Relaxed structures: ZnIn2GeN4

In ZnIn2GeN4, one Zn atom in 4 was replaced by Ag or Au. All runs used one cell of 32 atoms, in which the atoms and the lattice relaxed.

ZnIn2GeN4 (I-42m), relaxed in r2SCAN+rVV10:
{"group": "I-42m", "cell": {"a": 4.762, "c": 9.368}, "sites": [["Ge", "2b", 0, 0, 0.5], ["In", "4d", 0, 0.5, 0.25], ["N", "8i", 0.2321, 0.2321, 0.3898], ["Zn", "2a", 0, 0, 0]]}

Ag substituting for Zn in ZnIn2GeN4 (I-42m), 1 in 4, relaxed in r2SCAN:
{"group": "I-4m2", "cell": {"a": 6.853, "c": 18.529}, "sites": [["Ag", "2a", 0, 0, 0], ["Ge", "4e", 0, 0, 0.2492], ["Ge", "4f", 0, 0.5, 0.0012], ["In", "16j", 0.2488, 0.2491, 0.6254], ["N", "8i", 0, 0.2302, 0.6958], ["N", "8i", 0, 0.2315, 0.1943], ["N", "8i", 0, 0.2681, 0.4443], ["N", "8i", 0, 0.2855, 0.9417], ["Zn", "2b", 0, 0, 0.5], ["Zn", "2c", 0, 0.5, 0.25], ["Zn", "2d", 0, 0.5, 0.75]]}

Ag substituting for Zn in ZnIn2GeN4 (I-42m), 1 in 4, relaxed in PBEsol:
{"group": "I-4m2", "cell": {"a": 6.829, "c": 18.532}, "sites": [["Ag", "2a", 0, 0, 0], ["Ge", "4e", 0, 0, 0.2493], ["Ge", "4f", 0, 0.5, 0.0014], ["In", "16j", 0.2489, 0.2493, 0.6253], ["N", "8i", 0, 0.232, 0.6957], ["N", "8i", 0, 0.233, 0.1944], ["N", "8i", 0, 0.2664, 0.4443], ["N", "8i", 0, 0.2831, 0.9422], ["Zn", "2b", 0, 0, 0.5], ["Zn", "2c", 0, 0.5, 0.25], ["Zn", "2d", 0, 0.5, 0.75]]}

Au substituting for Zn in ZnIn2GeN4 (I-42m), 1 in 4, relaxed in r2SCAN:
32
Lattice="4.8319 -4.8319 0 4.8525 4.8525 0 -4.8422 -0.0103 9.2922" pbc="T T T"
Ge 2.402 -2.411 0.018
Au -0.013 0.005 0.406
N 3.53 -1.284 1.028
N 6.128 1.314 1.028
N 1.398 1.417 1.07
N 3.427 3.446 1.07
In 4.815 -2.391 2.338
In 2.423 0.002 2.338
In 7.235 0.028 2.338
In 4.842 2.421 2.338
N 3.697 -3.706 3.622
N 1.108 -1.116 3.622
N 5.943 -1.099 3.632
N 3.715 1.129 3.632
Ge -0.013 0.005 4.644
Zn 2.413 2.431 4.649
Zn 2.402 -2.411 4.659
Ge 4.829 0.015 4.659
N 1.096 -3.717 5.676
N -1.134 -1.115 5.654
N 3.709 -1.105 5.676
N 1.107 1.125 5.654
In -0.03 -2.419 6.962
In -2.437 -0.011 6.962
In 2.41 0.021 6.962
In 0.003 2.428 6.962
N 1.278 -1.287 8.232
N -1.305 1.297 8.232
N 3.467 1.377 8.225
N 1.359 3.485 8.225
Ge 2.402 -2.411 9.22
Zn -0.013 0.005 9.283

Au substituting for Zn in ZnIn2GeN4 (I-42m), 1 in 4, relaxed in PBEsol:
32
Lattice="4.8154 -4.8154 0 4.838 4.838 0 -4.8267 -0.0113 9.2896" pbc="T T T"
Ge 2.394 -2.403 0.022
Au -0.013 0.005 0.389
N 3.527 -1.27 1.026
N 6.1 1.302 1.026
N 1.385 1.404 1.063
N 3.426 3.444 1.063
In 4.799 -2.383 2.336
In 2.414 0.002 2.336
In 7.213 0.03 2.336
In 4.827 2.416 2.336
N 3.678 -3.686 3.622
N 1.111 -1.12 3.622
N 5.932 -1.103 3.63
N 3.695 1.135 3.63
Ge -0.013 0.005 4.644
Zn 2.406 2.424 4.647
Zn 2.394 -2.403 4.659
Ge 4.813 0.016 4.656
N 1.099 -3.698 5.674
N -1.139 -1.121 5.653
N 3.689 -1.108 5.674
N 1.112 1.131 5.653
In -0.032 -2.412 6.962
In -2.431 -0.013 6.962
In 2.404 0.023 6.962
In 0.005 2.422 6.962
N 1.265 -1.274 8.229
N -1.292 1.284 8.229
N 3.472 1.358 8.237
N 1.34 3.49 8.237
Ge 2.394 -2.403 9.214
Zn -0.013 0.005 9.281

Au substituting for Zn in ZnIn2GeN4 (I-42m), 1 in 4, relaxed in r2SCAN+rVV10:
32
Lattice="4.8177 -4.8177 0 4.8414 4.8414 0 -4.8295 -0.0119 9.2618" pbc="T T T"
Ge 2.395 -2.404 0.02
Au -0.013 0.005 0.399
N 3.522 -1.277 1.023
N 6.11 1.31 1.023
N 1.395 1.413 1.065
N 3.42 3.438 1.065
In 4.803 -2.383 2.331
In 2.416 0.003 2.331
In 7.216 0.03 2.331
In 4.83 2.417 2.331
N 3.685 -3.693 3.611
N 1.106 -1.115 3.611
N 5.929 -1.096 3.621
N 3.703 1.13 3.621
Zn 2.395 -2.404 4.644
Ge -0.013 0.005 4.629
Ge 4.816 0.017 4.644
Zn 2.407 2.426 4.634
N -1.133 -1.115 5.634
N 1.107 1.125 5.634
N 1.094 -3.705 5.656
N 3.697 -1.103 5.656
In -0.031 -2.413 6.94
In -2.431 -0.012 6.94
In 2.404 0.022 6.94
In 0.004 2.422 6.94
N 1.272 -1.281 8.206
N -1.299 1.29 8.206
N 3.462 1.371 8.202
N 1.353 3.48 8.202
Ge 2.395 -2.404 9.188
Zn -0.013 0.005 9.254
